Relaxed structures: V4Ru4Ir5

Films of V4Ru4Ir5 with (100) faces were cut to different thicknesses. Each has the bulk's composition, and bare surfaces. Indices refer to the conventional cell of the ordered crystal (I4/m). The in-plane lattice was held at the bulk's, and all atoms relaxed.

V4Ru4Ir5 (I4/m), relaxed in PBEsol:
{"group": "I4/m", "cell": {"a": 9.655, "c": 3.77}, "sites": [["Ir", "2a", 0, 0, 0], ["Ir", "8h", 0.0443, 0.8063, 0.5], ["Ru", "8h", 0.0815, 0.6104, 0], ["V", "8h", 0.1415, 0.231, 0]]}

The (100) surface of V4Ru4Ir5 (I4/m), 4.8 Å film, spin-polarized, relaxed in PBEsol:
13
Lattice="3.77 0 0 0 9.6554 0 0 0 17.4601" pbc="T T F"
V 1.885 5.728 6.45
Ir 0 4.151 6.981
V 1.885 2.446 7.684
Ir 0 6.662 7.81
Ru 1.885 8.609 7.826
Ru 0 1.012 7.929
Ir 1.885 4.828 8.73
Ru 0 8.643 9.532
Ru 1.885 1.046 9.634
Ir 0 2.993 9.65
V 1.885 7.209 9.777
Ir 0 5.505 10.479
V 1.885 3.927 11.01

The (100) surface of V4Ru4Ir5 (I4/m), 9.7 Å film, relaxed in PBEsol:
26
Lattice="3.77 0 0 0 9.6554 0 0 0 22.2877" pbc="T T F"
V 1.885 5.973 6.68
Ir 0 4.363 6.953
V 1.885 2.602 7.428
Ru 0 0.999 7.586
Ru 1.885 8.471 7.986
Ir 0 6.683 8.262
Ir 1.885 4.807 8.805
Ir 0 2.943 9.328
Ru 1.885 1.01 9.371
Ru 0 8.923 9.637
V 1.885 7.101 10.067
Ir 0 5.282 10.682
V 1.885 3.486 11.064
V 0 1.341 11.224
Ir 1.885 9.201 11.606
V 0 7.382 12.22
Ru 1.885 5.56 12.651
Ru 0 3.818 12.917
Ir 1.885 1.885 12.96
Ir 0 0.02 13.483
Ir 1.885 7.801 14.025
Ru 0 6.012 14.302
Ru 1.885 3.828 14.701
V 0 2.226 14.86
Ir 1.885 0.465 15.335
V 0 8.51 15.607

The (100) surface of V4Ru4Ir5 (I4/m), 14.5 Å film, relaxed in PBEsol:
39
Lattice="3.77 0 0 0 9.6554 0 0 0 27.1154" pbc="T T F"
V 1.885 5.99 6.672
Ir 0 4.37 6.926
V 1.885 2.558 7.446
Ru 0 0.96 7.617
Ru 1.885 8.488 8.008
Ir 0 6.684 8.253
Ir 1.885 4.787 8.768
Ir 0 2.924 9.311
Ru 1.885 1.021 9.431
Ru 0 8.892 9.696
V 1.885 7.082 10.058
Ir 0 5.279 10.626
V 1.885 3.434 11.033
V 0 1.327 11.31
Ir 1.885 9.223 11.666
V 0 7.438 12.167
Ru 1.885 5.616 12.503
Ru 0 3.774 12.788
Ir 1.885 1.869 13.119
Ir 0 0 13.558
Ir 1.885 7.786 13.996
Ru 0 5.881 14.327
Ru 1.885 4.039 14.612
V 0 2.218 14.949
Ir 1.885 0.432 15.449
V 0 8.328 15.805
V 1.885 6.222 16.082
Ir 0 4.377 16.489
V 1.885 2.573 17.058
Ru 0 0.763 17.419
Ru 1.885 8.634 17.685
Ir 0 6.731 17.805
Ir 1.885 4.869 18.347
Ir 0 2.971 18.862
Ru 1.885 1.168 19.107
Ru 0 8.695 19.498
V 1.885 7.098 19.669
Ir 0 5.285 20.189
V 1.885 3.666 20.444
